Relaxed structures: Sr2PtTeO6

Hydrostatic pressure was applied to Sr2PtTeO6. The atoms and the lattice relaxed at each pressure.

Sr2PtTeO6 (I4/m), at 2 GPa, relaxed in PBE (VASP):
{"group": "I4/m", "cell": {"a": 5.73, "c": 8.344}, "sites": [["O", "4e", 0, 0, 0.2498], ["O", "8h", 0.1914, 0.3041, 0], ["Pt", "2a", 0, 0, 0], ["Sr", "4d", 0, 0.5, 0.25], ["Te", "2b", 0, 0, 0.5]]}

Sr2PtTeO6 (I4/m), at 4 GPa, relaxed in PBE (VASP):
{"group": "I4/m", "cell": {"a": 5.702, "c": 8.317}, "sites": [["O", "4e", 0, 0, 0.2498], ["O", "8h", 0.1907, 0.305, 0], ["Pt", "2a", 0, 0, 0], ["Sr", "4d", 0, 0.5, 0.25], ["Te", "2b", 0, 0, 0.5]]}

Sr2PtTeO6 (I4/m), at 6 GPa, relaxed in PBE (VASP):
{"group": "I4/m", "cell": {"a": 5.675, "c": 8.293}, "sites": [["O", "4e", 0, 0, 0.2499], ["O", "8h", 0.19, 0.3059, 0], ["Pt", "2a", 0, 0, 0], ["Sr", "4d", 0, 0.5, 0.25], ["Te", "2b", 0, 0, 0.5]]}
